Relaxed structures from a DFT study of Rh on Zr's site in ZrO2 (P42/nmc)

They can include metastable forms and reference structures, such as a clean host or a free molecule. Learned potentials proposed many of the starting structures, and made any amorphous part.

A periodic cell (O96RhZr47, charge +7, atomic moments summing to 1.8 μB), relaxed in r2SCAN:
144
Lattice="0 -7.2017 10.4544 7.2017 -10.8025 0 7.2017 10.8025 0" pbc="T T T"
O 8.158 -6.111 0.213
O 8.1 -2.647 0.21
O 11.838 -2.555 0.206
O 11.747 0.95 0.206
O 4.328 4.443 0.247
O 8.015 4.49 0.24
O 8.019 7.918 0.199
O 4.618 -6.36 0.272
O 4.412 -2.684 0.255
O 4.444 0.896 0.267
O 8.068 0.928 0.258
Zr 11.631 -4.44 1.217
Zr 4.534 -4.517 1.302
Zr 8.037 -4.362 1.315
Zr 4.595 -0.935 1.307
Zr 8.116 -0.87 1.296
Zr 11.708 -0.842 1.304
Zr 4.446 2.732 1.334
Zr 8.076 2.696 1.331
Zr 8.229 6.191 1.348
Zr 8.102 -7.78 1.373
Zr 0.851 -1.203 1.354
Zr 11.694 2.705 1.379
O 8.219 -9.904 1.543
O 6.314 6.325 2.041
O 9.914 -0.873 2.349
O 6.292 -4.458 2.398
O 9.854 -4.498 2.356
O 6.335 -0.852 2.408
O 13.456 -0.906 2.439
O 2.765 -0.825 2.424
O 6.229 2.646 2.425
O 9.885 2.752 2.385
O 6.33 -8.164 2.458
O 2.753 -4.514 2.456
O 9.964 -8.178 2.711
O 8.082 -6.275 2.83
O 11.683 -2.74 2.846
O 4.531 0.761 2.847
O 4.506 4.594 2.793
O 4.518 -6.326 2.894
O 0.923 -2.711 2.858
O 4.508 -2.66 2.865
O 8.093 -2.649 2.859
O 11.644 0.941 2.862
O 8.11 0.951 2.874
O 8.07 4.513 2.912
O 8.2 -10.107 2.953
Zr 9.918 -6.062 3.843
Rh 2.888 0.702 3.77
Zr 9.905 -2.581 3.897
Zr 9.859 0.943 3.942
Zr 6.258 4.451 3.903
Zr 6.128 -9.841 3.991
Zr 2.708 -6.302 3.98
Zr 6.271 -6.282 3.963
Zr 2.743 -2.781 3.953
Zr 6.308 -2.656 3.953
Zr 13.451 -2.628 3.951
Zr 6.38 0.951 3.997
O 13.323 -4.544 4.825
O 2.642 -0.84 4.913
O 6.372 -11.647 5.041
O 9.035 -9.046 5.03
O 6.324 -4.487 5.003
O 9.913 -4.352 4.97
O 6.185 -0.831 5.039
O 9.898 -0.841 5.012
O 9.893 2.704 5.037
O 6.312 -8.044 5.072
O 2.701 -4.516 5.056
O 6.269 2.736 5.078
O 4.295 1.027 5.29
O 11.396 -6.428 5.403
O 4.549 -9.874 5.472
O 7.983 -9.882 5.458
O 4.496 -6.276 5.497
O 8.277 -6.298 5.453
O 0.878 -2.756 5.488
O 4.427 -2.668 5.483
O 8.037 -2.622 5.473
O 11.757 -2.629 5.483
O 8.054 0.932 5.481
O 8.092 4.518 5.579
Zr 11.659 -4.485 6.473
Zr 8.102 -4.432 6.501
Zr 8.038 -11.854 6.625
Zr 4.475 -8.065 6.559
Zr 11.763 -8.073 6.612
Zr 0.946 -4.52 6.633
Zr 4.495 -4.466 6.566
Zr 4.492 -0.875 6.564
Zr 8.109 -0.865 6.576
Zr 11.679 -0.875 6.585
Zr 8.136 2.718 6.603
Zr 7.975 -7.929 6.702
O 9.875 -8.081 7.466
O 13.467 -4.531 7.546
O 9.87 -11.71 7.551
O 6.316 -4.463 7.613
O 9.883 -4.517 7.574
O 9.888 -0.888 7.634
O 6.297 -0.829 7.626
O 6.273 -11.727 7.663
O 6.215 -8.067 7.7
O 2.728 -8.037 7.655
O 2.724 -4.461 7.693
O 6.311 2.742 7.679
O 11.671 -6.308 8.026
O 4.502 0.946 7.993
O 8.079 -13.496 8.096
O 4.472 -9.91 8.098
O 8.055 -9.857 8.055
O 8.054 -6.316 8.108
O 4.517 -6.231 8.098
O 8.109 -2.694 8.074
O 11.688 -2.733 8.097
O 4.51 -2.642 8.077
O 8.124 0.963 8.085
O 0.916 -6.251 8.296
Zr 6.273 -9.889 9.147
Zr 9.876 -9.833 9.064
Zr 9.885 -6.239 9.143
Zr 13.416 -6.231 9.098
Zr 6.322 -2.808 9.105
Zr 9.902 -2.714 9.135
Zr 6.318 1.015 9.15
Zr 6.275 -13.485 9.179
Zr 2.691 -9.913 9.183
Zr 2.796 -6.306 9.165
Zr 6.271 -6.298 9.225
Zr 2.713 -2.671 9.178
O 6.107 -0.923 10.023
O 10.018 -11.585 10.143
O 9.9 -8.056 10.147
O 6.247 -11.66 10.241
O 9.877 -4.481 10.229
O 6.584 -15.339 10.253
O 2.462 -8.078 10.271
O 6.261 -8.101 10.267
O 13.771 -7.95 10.269
O 6.222 -4.503 10.266
O 9.944 -0.961 10.261
O 2.497 -4.572 10.362

A periodic cell (O40RhZr19, charge +7, atomic moments summing to 1.7 μB), relaxed in r2SCAN:
60
Lattice="3.6008 7.2017 -5.2272 3.6008 7.2017 5.2272 7.2017 -3.6008 -5.2272" pbc="T T T"
O 9.928 2.827 -8.056
O 9.938 6.159 -7.951
O 7.96 4.487 -7.699
Zr 6.192 4.383 -6.564
Zr 9.713 4.461 -6.597
O 6.132 6.181 -5.577
O 10.131 2.784 -5.405
O 13.441 10.016 -5.448
O 6.253 2.717 -5.293
O 9.995 6.208 -5.31
O 8.122 4.442 -5.132
O 8.169 0.983 -5.048
O 8.066 8.025 -5.05
O 11.903 8.032 -5.023
Zr 4.357 6.177 -4.117
Zr 8.229 6.209 -4.045
Zr 8.114 9.853 -4
Zr 8.143 -0.847 -3.948
Zr 8.111 2.719 -3.9
Zr 11.68 9.935 -3.937
Zr 4.608 2.7 -3.759
Zr 11.651 6.531 -3.64
O 6.29 6.646 -3.185
O 9.881 2.726 -2.777
O 2.772 2.776 -2.809
O 6.384 2.701 -2.703
O 9.83 6.537 -2.693
O 6.375 9.763 -2.677
O 9.829 9.794 -2.748
O 8.106 0.831 -2.459
O 4.648 4.621 -2.517
O 8.081 4.65 -2.481
O 8.073 11.746 -2.526
O 4.593 0.89 -2.406
O 8.066 8.056 -2.416
O 11.789 8.217 -2.358
O 4.623 8.118 -2.178
Rh 6.372 7.882 -1.731
Zr 6.253 11.868 -1.393
Zr 6.364 0.771 -1.272
Zr 2.68 0.893 -1.305
Zr 6.374 4.305 -1.275
Zr 2.85 4.557 -1.301
Zr 9.853 4.645 -1.254
Zr 10.033 8.182 -1.199
O 6.166 6.423 -0.598
O 2.737 2.76 -0.173
O 6.382 2.566 -0.133
O 9.916 6.405 -0.071
O 5.824 8.958 -0.1
O 4.657 4.464 0.142
O 7.979 8.138 0.15
O 7.767 11.49 0.104
O 7.974 4.605 0.179
O 0.923 0.922 0.337
O 4.794 8.305 0.435
Zr 4.473 6.172 1.349
Zr 8.166 6.326 1.397
O 6.276 6.494 2.225
O 4.422 8.294 2.936

A periodic cell (O96RhZr47, charge +6, atomic moments summing to 0.9 μB), relaxed in r2SCAN:
144
Lattice="0 -7.2017 10.4544 7.2017 -10.8025 0 7.2017 10.8025 0" pbc="T T T"
O 8.038 -6.255 0.242
O 4.426 -2.734 0.227
O 8.069 -2.679 0.205
O 11.71 0.893 0.239
O 4.482 4.561 0.238
O 8.15 8.073 0.237
O 4.53 -6.328 0.271
O 11.677 -2.694 0.266
O 0.909 0.894 0.31
O 4.463 0.906 0.272
O 8.04 0.916 0.277
O 8.057 4.461 0.27
Zr 8.038 -8.019 1.248
Zr 4.706 -0.956 1.247
Zr 4.515 -4.534 1.304
Zr 8.073 -4.449 1.267
Zr 11.717 -4.45 1.309
Zr 0.656 -0.966 1.272
Zr 8.109 -0.881 1.268
Zr 11.618 -0.904 1.269
Zr 11.67 2.686 1.323
Zr 4.531 2.78 1.251
Zr 8.088 6.254 1.3
Zr 8.063 2.674 1.352
O 2.69 -0.782 1.85
O 2.689 2.252 2.295
O 6.308 -8.221 2.406
O 6.31 -4.566 2.376
O 9.879 -4.558 2.362
O 2.695 -4.521 2.409
O 6.378 -0.936 2.4
O 9.867 -0.913 2.367
O 13.357 -0.917 2.424
O 6.241 2.62 2.418
O 9.868 2.739 2.386
O 6.297 6.329 2.388
O 4.491 -2.656 2.832
O 11.602 0.927 2.845
O 4.438 4.4 2.834
O 8.164 -6.467 2.872
O 4.528 -6.365 2.901
O 8.099 -2.758 2.851
O 11.677 -2.745 2.9
O 0.923 -2.602 2.859
O 4.526 0.634 2.908
O 8.094 0.927 2.898
O 8.061 4.489 2.884
O 8.047 -10.207 2.964
Rh 2.68 0.513 3.277
Zr 6.127 -9.869 3.901
Zr 2.686 -6.383 3.917
Zr 6.317 -6.331 3.938
Zr 9.909 -6.045 3.925
Zr 2.719 -2.929 3.905
Zr 6.305 -2.709 3.918
Zr 13.497 -2.689 3.943
Zr 9.869 -2.6 3.894
Zr 9.836 0.91 3.933
Zr 6.272 4.486 3.904
Zr 6.322 0.937 4.043
O 2.694 -0.818 4.529
O 9.625 -9.046 4.813
O 6.641 -11.561 4.998
O 2.8 -4.619 5.012
O 13.433 -4.563 4.991
O 6.323 -4.517 4.987
O 10.021 -4.346 4.987
O 6.319 -0.939 5.006
O 9.909 -0.87 5.015
O 9.922 2.669 5.035
O 6.325 2.774 5.05
O 6.512 -8.176 5.069
O 4.583 -9.913 5.451
O 4.634 -6.371 5.507
O 11.446 -6.421 5.459
O 8.312 -6.282 5.488
O 1.012 -2.765 5.472
O 4.396 -2.666 5.46
O 8.108 -2.69 5.475
O 11.911 -2.6 5.509
O 8.053 0.913 5.494
O 8.141 4.497 5.488
O 8.701 -9.604 5.603
O 4.696 0.934 5.571
Zr 4.507 -4.517 6.546
Zr 11.714 -4.489 6.541
Zr 4.597 -0.879 6.537
Zr 8.091 -0.898 6.548
Zr 8.04 -11.839 6.62
Zr 4.484 -8.122 6.561
Zr 11.814 -8.118 6.634
Zr 0.894 -4.554 6.561
Zr 8.095 -4.438 6.559
Zr 11.66 -0.882 6.591
Zr 8.093 2.716 6.566
Zr 7.975 -7.894 6.76
O 9.922 -11.638 7.428
O 9.913 -8.056 7.503
O 6.261 -11.738 7.631
O 2.706 -8.071 7.597
O 9.892 -4.554 7.593
O 6.318 -4.492 7.609
O 2.678 -4.44 7.618
O 13.521 -4.444 7.606
O 6.318 -0.895 7.636
O 9.89 -0.91 7.624
O 6.197 -8.019 7.71
O 6.353 2.724 7.679
O 8.022 -9.866 8
O 8.099 -13.397 8.09
O 4.484 -9.928 8.067
O 11.76 -6.262 8.086
O 0.899 -6.248 8.11
O 4.461 -6.181 8.106
O 4.518 -2.68 8.082
O 8.106 -2.712 8.093
O 11.659 -2.748 8.099
O 4.514 0.935 8.141
O 8.102 0.874 8.08
O 8.066 -6.307 8.152
Zr 2.685 -10.07 9.144
Zr 6.264 -9.922 9.144
Zr 9.869 -9.874 9.076
Zr 9.952 -6.275 9.121
Zr 2.731 -2.636 9.114
Zr 6.264 -13.497 9.16
Zr 6.223 -6.259 9.197
Zr 13.527 -6.288 9.188
Zr 2.689 -6.129 9.157
Zr 9.886 -2.77 9.17
Zr 6.307 -2.686 9.157
Zr 6.324 0.874 9.159
O 2.694 -8.097 9.815
O 9.86 -11.655 10.132
O 6.334 -15.3 10.236
O 6.253 -11.68 10.219
O 6.27 -8.111 10.237
O 9.88 -8.09 10.16
O 13.501 -8.12 10.247
O 6.213 -4.469 10.247
O 9.909 -4.528 10.237
O 6.315 -0.89 10.236
O 2.67 -4.388 10.259
O 9.887 -0.994 10.253

A periodic cell (O40RhZr19, charge -5), relaxed in r2SCAN:
60
Lattice="3.6008 7.2017 -5.2272 3.6008 7.2017 5.2272 7.2017 -3.6008 -5.2272" pbc="T T T"
O 9.916 2.548 -8.176
O 8.175 4.534 -7.541
Zr 6.399 4.51 -6.464
Zr 10.006 4.554 -6.531
O 9.572 2.696 -5.654
O 6.464 2.656 -5.611
O 9.676 6.416 -5.581
O 6.382 6.389 -5.492
O 13.647 9.785 -5.531
O 11.612 8.082 -4.981
O 8.086 8.245 -5.042
O 8.134 0.838 -4.901
O 4.79 4.489 -4.887
O 7.975 4.561 -4.84
O 10.816 4.481 -4.592
Zr 8.112 -0.999 -3.964
Zr 4.437 2.666 -3.958
Zr 8.122 2.696 -3.951
Zr 11.713 6.24 -3.959
Zr 8.1 6.469 -3.961
Zr 4.554 6.299 -3.908
Zr 11.72 9.851 -3.917
Zr 8.093 9.962 -3.876
O 6.267 2.681 -2.953
O 6.282 10.138 -2.978
O 6.356 -0.789 -2.905
O 9.958 2.615 -2.935
O 6.347 6.081 -2.937
O 9.85 6.253 -2.877
O 9.945 10.033 -2.944
O 2.674 2.715 -2.835
O 4.433 8.069 -2.586
O 8.172 8.173 -2.527
O 4.482 0.937 -2.39
O 11.63 8.088 -2.358
O 8.092 1.036 -2.301
O 4.453 4.452 -2.316
O 8.18 11.696 -2.297
O 8.126 4.279 -2.22
Zr 6.298 1 -1.354
Zr 6.26 4.571 -1.382
Zr 6.321 11.636 -1.394
Zr 2.717 0.93 -1.332
Zr 9.923 4.403 -1.318
Zr 2.611 4.508 -1.3
Zr 9.782 8.039 -1.345
Rh 5.332 8.088 -0.407
O 2.662 2.691 -0.284
O 6.336 2.795 -0.29
O 10.007 6.234 -0.337
O 6.566 6.115 -0.15
O 6.511 10.039 -0.196
O 0.946 0.846 0.18
O 4.397 4.564 0.251
O 8.396 8.074 0.322
O 8.434 4.425 0.386
Zr 8.125 6.279 1.3
Zr 4.616 6.357 1.302
O 6.372 6.288 2.428
O 4.543 8.074 2.892

A periodic cell (O96RhZr47, charge -5), relaxed in r2SCAN:
144
Lattice="0 -7.2017 10.4544 7.2017 -10.8025 0 7.2017 10.8025 0" pbc="T T T"
O 0.912 0.89 0.119
O 4.478 0.912 0.183
O 8.079 8.115 0.241
O 4.506 -6.283 0.283
O 8.064 -6.296 0.256
O 4.511 -2.672 0.285
O 8.106 -2.697 0.335
O 11.667 -2.703 0.306
O 8.113 0.901 0.295
O 11.661 0.906 0.287
O 4.503 4.491 0.308
O 8.091 4.523 0.283
Zr 8.087 -8.171 1.286
Zr 4.473 -4.468 1.314
Zr 8.093 -4.526 1.335
Zr 11.658 -4.522 1.341
Zr 11.661 -0.878 1.338
Zr 0.884 -0.833 1.296
Zr 4.466 -0.817 1.335
Zr 4.461 2.645 1.342
Zr 8.079 2.714 1.319
Zr 11.674 2.709 1.31
Zr 8.072 6.337 1.306
Zr 8.091 -0.891 1.358
O 2.671 -1.09 2.245
O 6.274 -7.995 2.295
O 9.867 -7.895 2.251
O 2.67 -4.491 2.304
O 6.277 -4.481 2.324
O 6.281 -1.01 2.334
O 13.479 -0.996 2.296
O 9.88 2.697 2.317
O 6.283 2.81 2.321
O 6.276 6.291 2.321
O 9.874 -4.507 2.365
O 9.882 -0.873 2.373
O 7.976 -9.896 2.605
O 4.587 0.905 2.713
O 4.448 -6.244 2.877
O 8.056 -6.246 2.888
O 11.644 -2.751 2.902
O 0.85 -2.744 2.869
O 8.112 -2.732 2.933
O 8.049 0.904 2.893
O 11.69 0.908 2.87
O 8.105 4.542 2.88
O 4.484 -2.758 2.953
O 4.486 4.552 2.955
Zr 6.342 -9.901 3.913
Zr 9.851 -6.453 3.907
Zr 6.259 -6.305 3.881
Zr 2.673 -6.194 3.942
Zr 6.292 -2.712 3.942
Zr 13.464 -2.686 3.893
Zr 2.641 -2.546 3.881
Zr 6.201 0.901 3.893
Zr 6.301 4.519 3.928
Zr 9.884 -2.804 3.988
Zr 9.883 0.898 3.951
O 5.889 -11.741 4.821
Rh 8.854 -9.904 4.815
O 5.944 -8.051 4.846
O 6.342 -4.547 4.95
O 13.533 -4.458 4.938
O 2.677 -4.346 4.942
O 9.85 -0.962 4.928
O 6.509 -0.902 4.892
O 6.497 2.709 4.882
O 9.844 2.776 4.889
O 9.887 -4.647 4.984
O 10.119 -8.044 5.083
O 2.908 -0.992 5.107
O 7.982 -13.38 5.461
O 8.013 -6.417 5.48
O 4.372 -6.215 5.505
O 11.572 -2.782 5.546
O 8.144 4.594 5.485
O 4.242 -9.89 5.561
O 11.93 -6.319 5.574
O 8.154 -2.785 5.556
O 4.762 -2.677 5.587
O 4.854 0.898 5.605
O 8.252 0.904 5.551
O 7.148 -9.922 5.9
Zr 4.516 -8.067 6.487
Zr 8.103 -4.608 6.516
Zr 4.516 -4.457 6.542
Zr 0.891 -4.397 6.486
Zr 8.119 -0.916 6.493
Zr 11.714 -0.907 6.501
Zr 8.112 2.742 6.464
Zr 8.174 -11.627 6.575
Zr 8.154 -8.195 6.563
Zr 11.662 -8.139 6.552
Zr 11.693 -4.546 6.559
Zr 4.477 -0.859 6.559
O 2.705 -8.075 7.54
O 2.701 -4.481 7.535
O 13.513 -4.48 7.55
O 6.332 2.72 7.545
O 6.284 -11.837 7.568
O 6.282 -8.014 7.589
O 6.314 -4.517 7.567
O 9.893 -4.536 7.574
O 6.335 -0.916 7.569
O 9.905 -0.921 7.571
O 9.94 -11.684 7.712
O 9.921 -8.116 7.699
O 0.9 -6.274 8.031
O 8.135 -13.535 8.11
O 4.531 -9.909 8.113
O 4.502 -6.262 8.079
O 8.122 -6.275 8.132
O 11.694 -6.291 8.144
O 11.684 -2.756 8.146
O 8.105 -2.73 8.142
O 8.119 0.907 8.114
O 8.113 -9.91 8.214
O 4.499 -2.727 8.161
O 4.515 0.909 8.154
Zr 6.307 -13.485 9.133
Zr 2.714 -9.887 9.129
Zr 2.69 -6.298 9.073
Zr 6.292 -6.305 9.117
Zr 13.537 -6.304 9.092
Zr 9.898 -2.683 9.141
Zr 6.345 0.91 9.141
Zr 6.289 -9.876 9.181
Zr 9.933 -9.904 9.22
Zr 9.905 -6.306 9.189
Zr 2.702 -2.698 9.185
Zr 6.313 -2.699 9.158
O 6.285 -15.328 10.15
O 2.708 -8.086 10.13
O 6.292 -11.682 10.17
O 6.317 -8.083 10.191
O 9.894 -8.098 10.249
O 13.471 -8.084 10.156
O 2.682 -4.517 10.15
O 6.328 -4.508 10.17
O 9.889 -4.48 10.179
O 6.29 -0.888 10.171
O 9.909 -0.877 10.166
O 9.893 -11.718 10.255

A periodic cell (O40RhZr19, charge -5), relaxed in r2SCAN:
60
Lattice="3.6008 7.2017 -5.2272 3.6008 7.2017 5.2272 7.2017 -3.6008 -5.2272" pbc="T T T"
O 9.857 2.587 -8.06
O 8.167 4.665 -7.459
Zr 6.347 4.493 -6.474
Zr 9.896 4.489 -6.411
O 6.423 2.711 -5.52
O 9.712 2.663 -5.496
O 6.346 6.332 -5.468
O 9.896 6.337 -5.503
O 13.54 9.818 -5.443
O 8.134 8.173 -5.084
O 8.014 0.853 -4.855
O 4.576 4.468 -4.927
O 8.138 4.542 -4.824
O 11.634 8.062 -4.846
Zr 8.169 -1.058 -3.918
Zr 4.361 2.676 -3.947
Zr 11.628 6.199 -3.939
Zr 7.993 6.457 -3.891
Zr 11.688 9.855 -3.898
Zr 8.082 2.7 -3.806
Zr 4.584 6.325 -3.838
Zr 7.985 9.875 -3.821
O 6.318 5.552 -3.045
O 6.373 -0.701 -2.888
O 6.174 2.628 -2.921
O 2.609 2.674 -2.862
O 9.981 2.789 -2.919
O 9.821 6.119 -2.87
O 9.937 10.165 -2.9
O 4.322 8.053 -2.468
O 8.346 8.193 -2.49
O 4.428 0.901 -2.375
Rh 6.342 8.116 -2.438
O 4.362 4.378 -2.266
O 11.602 8.071 -2.289
O 8.167 11.818 -2.246
O 8.077 1.259 -2.114
O 8.08 4.165 -2.099
Zr 2.682 0.886 -1.303
Zr 6.248 0.956 -1.339
Zr 9.907 4.382 -1.303
Zr 2.602 4.497 -1.261
Zr 6.199 4.488 -1.268
Zr 6.312 11.639 -1.243
Zr 9.902 8.036 -1.139
O 2.617 2.661 -0.273
O 9.958 6.219 -0.267
O 6.327 2.722 -0.224
O 6.28 9.924 -0.199
O 6.37 6.14 -0.119
O 0.863 0.81 0.155
O 4.398 4.501 0.272
O 4.289 8.023 0.311
O 8.307 8.089 0.32
O 8.328 4.464 0.436
Zr 4.601 6.256 1.326
Zr 8.116 6.305 1.312
O 2.619 3.485 2.131
O 6.331 6.333 2.408
O 4.534 8.099 2.863

A periodic cell (O40RhZr19, charge -5), relaxed in r2SCAN:
60
Lattice="3.6008 7.2017 -5.2272 3.6008 7.2017 5.2272 7.2017 -3.6008 -5.2272" pbc="T T T"
O 9.891 2.573 -8.176
O 8.183 4.532 -7.571
Zr 10.005 4.534 -6.654
Zr 6.415 4.504 -6.44
O 6.6 2.613 -5.653
O 9.61 2.806 -5.652
O 9.734 6.298 -5.624
O 13.621 9.785 -5.542
O 6.34 6.404 -5.442
O 8.127 8.185 -5.078
O 4.841 4.453 -4.947
O 8.277 0.843 -4.835
O 7.932 4.575 -4.838
O 11.249 8.148 -4.845
Zr 8.121 -1.037 -3.974
Zr 8.104 2.709 -3.955
Zr 8.087 6.452 -3.974
Zr 4.275 2.707 -3.904
Zr 4.538 6.269 -3.936
Zr 11.768 6.296 -3.933
Zr 11.705 9.91 -3.927
Zr 8.07 9.95 -3.937
O 6.21 2.692 -2.998
O 9.998 2.727 -2.997
O 6.355 -0.726 -2.943
O 6.335 6.118 -2.92
O 9.853 6.146 -2.942
O 9.918 10.047 -2.949
O 6.272 10.104 -2.92
O 2.616 2.807 -2.659
O 4.426 8.067 -2.576
O 8.182 8.154 -2.577
O 4.453 0.955 -2.403
O 4.398 4.49 -2.387
O 8.212 11.733 -2.387
O 11.628 8.09 -2.341
O 8.086 1.166 -2.241
O 8.123 4.257 -2.246
Zr 6.239 4.466 -1.545
Zr 6.371 11.754 -1.545
Zr 2.703 0.908 -1.352
Zr 9.803 8.086 -1.427
Zr 6.272 0.963 -1.328
Zr 9.937 4.454 -1.328
Zr 2.593 4.516 -1.211
O 10.074 6.321 -0.396
O 6.185 2.834 -0.316
O 2.668 2.614 -0.214
O 6.401 5.681 0.009
O 6.203 10.54 0.011
O 0.878 0.832 0.15
Rh 6.303 8.11 0.112
O 4.264 8.085 0.227
O 8.343 8.134 0.226
O 4.163 4.565 0.282
O 8.555 4.47 0.379
Zr 4.731 6.311 1.323
Zr 8.041 6.322 1.292
O 6.391 6.214 2.567
O 4.553 8.068 2.824

A periodic cell (O40RhZr19, charge -4, atomic moments summing to 1 μB), relaxed in r2SCAN:
60
Lattice="3.6008 7.2017 -5.2272 3.6008 7.2017 5.2272 7.2017 -3.6008 -5.2272" pbc="T T T"
O 9.907 2.509 -8.157
O 8.203 4.504 -7.564
Zr 10.014 4.495 -6.603
Zr 6.423 4.457 -6.448
O 6.588 2.594 -5.624
O 9.669 2.726 -5.621
O 9.783 6.284 -5.588
O 13.598 9.749 -5.514
O 6.362 6.334 -5.45
O 8.133 8.14 -5.056
O 4.776 4.409 -4.937
O 7.996 4.521 -4.855
O 11.403 8.089 -4.867
O 8.259 0.795 -4.849
Zr 8.148 -1.076 -3.952
Zr 8.105 6.392 -3.957
Zr 4.372 2.65 -3.874
Zr 8.126 2.659 -3.945
Zr 4.553 6.234 -3.898
Zr 11.746 6.246 -3.901
Zr 8.091 9.887 -3.9
Zr 11.725 9.862 -3.918
O 6.252 2.642 -2.959
O 10.002 2.678 -2.958
O 6.374 -0.782 -2.917
O 6.35 6.057 -2.919
O 9.878 6.105 -2.919
O 9.941 10.009 -2.927
O 6.299 10.067 -2.916
O 2.659 2.735 -2.711
O 8.22 8.099 -2.55
O 4.426 8.021 -2.55
O 4.481 0.889 -2.385
O 8.13 4.244 -2.251
O 4.455 4.425 -2.336
O 11.649 8.016 -2.33
O 8.2 11.702 -2.339
O 8.124 1.087 -2.24
Zr 6.279 4.462 -1.443
Zr 9.835 8.028 -1.381
Zr 6.377 11.662 -1.444
Zr 2.724 0.858 -1.321
Zr 6.315 0.929 -1.314
Zr 9.937 4.394 -1.318
Zr 2.628 4.466 -1.221
O 10.065 6.238 -0.357
O 6.253 2.776 -0.287
O 2.688 2.586 -0.22
O 6.401 5.909 -0.052
Rh 6.327 8.065 -0.029
O 6.246 10.221 -0.046
O 0.913 0.781 0.17
O 8.436 4.434 0.349
O 4.272 4.511 0.294
O 4.236 8.044 0.264
O 8.419 8.083 0.265
Zr 4.678 6.274 1.347
Zr 8.109 6.279 1.324
O 6.391 6.187 2.51
O 4.569 8.036 2.84

A periodic cell (O96RhZr47, charge -4, atomic moments summing to 1 μB), relaxed in r2SCAN:
144
Lattice="0 -7.2017 10.4544 7.2017 -10.8025 0 7.2017 10.8025 0" pbc="T T T"
O 0.901 0.887 0.155
O 4.497 0.891 0.158
O 8.063 8.127 0.25
O 4.515 -6.274 0.251
O 8.085 -6.326 0.276
O 4.541 -2.677 0.253
O 8.128 -2.709 0.285
O 11.674 -2.711 0.282
O 8.153 0.911 0.273
O 11.652 0.913 0.267
O 4.509 4.478 0.266
O 8.087 4.53 0.253
Zr 8.116 -8.182 1.31
Zr 4.515 -4.47 1.284
Zr 8.109 -4.532 1.313
Zr 11.701 -4.527 1.31
Zr 8.134 -0.893 1.317
Zr 11.673 -0.892 1.309
Zr 0.91 -0.835 1.312
Zr 4.491 -0.837 1.317
Zr 4.487 2.622 1.311
Zr 8.123 2.726 1.288
Zr 11.69 2.724 1.288
Zr 8.097 6.335 1.283
O 6.285 -8.009 2.282
O 9.903 -7.911 2.262
O 6.299 -4.494 2.299
O 2.704 -4.441 2.292
O 2.698 -1.08 2.253
O 6.322 -0.981 2.289
O 13.486 -0.987 2.282
O 9.906 2.713 2.312
O 6.32 2.787 2.279
O 6.308 6.306 2.297
O 9.905 -4.548 2.355
O 9.906 -0.905 2.37
O 7.996 -9.902 2.697
O 4.604 0.902 2.7
O 11.694 0.903 2.849
O 8.147 4.56 2.849
O 8.075 -6.256 2.911
O 4.463 -6.243 2.852
O 8.144 -2.752 2.883
O 11.663 -2.761 2.879
O 0.87 -2.73 2.892
O 4.531 -2.72 2.891
O 8.116 0.898 2.853
O 4.54 4.541 2.893
Zr 6.33 -9.908 3.828
Zr 9.917 -6.359 3.81
Zr 2.7 -2.632 3.807
Zr 6.272 0.905 3.825
Zr 6.265 -6.303 3.912
Zr 2.705 -6.217 3.928
Zr 6.335 -2.688 3.915
Zr 13.467 -2.697 3.911
Zr 6.35 4.502 3.904
Zr 9.903 -2.787 3.962
Zr 9.903 0.889 3.954
O 5.972 -11.704 4.82
O 6.009 -8.11 4.827
O 6.596 -0.889 4.837
O 6.636 2.704 4.809
O 6.293 -4.495 4.919
O 13.502 -4.5 4.922
O 2.709 -4.359 4.938
O 9.903 -0.975 4.921
O 9.904 2.776 4.888
O 9.89 -4.647 4.978
Rh 9.901 -9.895 5.117
O 9.884 -7.848 5.191
O 2.701 -1.138 5.18
O 7.87 -13.421 5.524
O 4.286 -9.9 5.549
O 7.84 -6.378 5.542
O 11.932 -6.384 5.516
O 4.438 -6.215 5.478
O 8.163 -2.783 5.514
O 11.627 -2.794 5.514
O 4.734 -2.612 5.525
O 4.974 0.924 5.548
O 8.175 4.599 5.476
O 7.627 -9.92 5.55
O 8.323 0.9 5.552
Zr 4.502 -8.07 6.459
Zr 8.093 -4.59 6.515
Zr 11.705 -4.592 6.51
Zr 0.885 -4.416 6.499
Zr 4.514 -4.411 6.494
Zr 8.097 -0.923 6.482
Zr 11.702 -0.925 6.483
Zr 8.098 2.736 6.459
Zr 8.197 -11.647 6.592
Zr 8.178 -8.172 6.568
Zr 11.59 -8.155 6.591
Zr 4.418 -0.823 6.568
O 6.3 -11.714 7.524
O 2.704 -8.076 7.534
O 6.293 -8.106 7.527
O 2.697 -4.479 7.53
O 6.297 -4.49 7.546
O 13.499 -4.497 7.546
O 6.298 -0.889 7.534
O 6.3 2.707 7.511
O 9.904 -4.52 7.558
O 9.896 -0.921 7.554
O 9.914 -11.734 7.763
O 9.878 -8.068 7.768
O 0.892 -6.296 8.049
O 8.113 -13.512 8.122
O 4.498 -9.912 8.107
O 8.116 -9.912 8.136
O 4.508 -6.288 8.051
O 8.106 -6.276 8.12
O 11.686 -6.303 8.108
O 4.49 -2.72 8.118
O 8.094 -2.703 8.112
O 11.704 -2.699 8.11
O 4.476 0.916 8.134
O 8.101 0.916 8.107
Zr 6.297 -13.503 9.132
Zr 2.699 -9.883 9.108
Zr 6.271 -9.886 9.13
Zr 2.701 -6.316 9.061
Zr 6.282 -6.305 9.094
Zr 13.519 -6.308 9.087
Zr 6.3 -2.704 9.131
Zr 9.9 -2.666 9.101
Zr 6.323 0.912 9.122
Zr 9.895 -9.913 9.227
Zr 9.894 -6.295 9.189
Zr 2.705 -2.716 9.19
O 6.273 -15.324 10.136
O 6.32 -11.695 10.143
O 2.705 -8.091 10.137
O 6.351 -8.083 10.141
O 13.446 -8.084 10.132
O 6.331 -4.518 10.14
O 6.277 -0.89 10.146
O 2.695 -4.544 10.153
O 9.897 -4.453 10.164
O 9.9 -0.872 10.155
O 9.897 -11.73 10.262
O 9.904 -8.102 10.259
